Relaxed structures: Cs2ClBr

The amount of S in strained Cs2ClBr was varied, by putting it in place of one Br atom in cells of 32 and 16 atoms. In each cell the atoms and the lattice normal to the strained plane relaxed.

S substituting for Br in Cs2ClBr (P4/mmm), under +1.2% of biaxial strain in the (001) plane, 12.5% S, spin-polarized, relaxed in PBEsol (GPAW):
{"group": "I4/mmm", "cell": {"a": 11.887, "c": 16.573}, "sites": [["Br", "2b", 0, 0, 0.5], ["Br", "4c", 0, 0.5, 0], ["Br", "8h", 0.2476, 0.2476, 0], ["Cl", "4d", 0, 0.5, 0.25], ["Cl", "4e", 0, 0, 0.2528], ["Cl", "8f", 0.25, 0.25, 0.25], ["Cs", "16n", 0, 0.2471, 0.1296], ["Cs", "16n", 0, 0.2512, 0.3707], ["S", "2a", 0, 0, 0]]}

S substituting for Br in Cs2ClBr (P4/mmm), under +1.2% of biaxial strain in the (001) plane, 25% S, spin-polarized, relaxed in PBEsol (GPAW):
{"group": "I4/mmm", "cell": {"a": 8.406, "c": 16.594}, "sites": [["Br", "2b", 0, 0, 0.5], ["Br", "4c", 0, 0.5, 0], ["Cl", "4d", 0, 0.5, 0.25], ["Cl", "4e", 0, 0, 0.2522], ["Cs", "16m", 0.2482, 0.2482, 0.1296], ["S", "2a", 0, 0, 0]]}
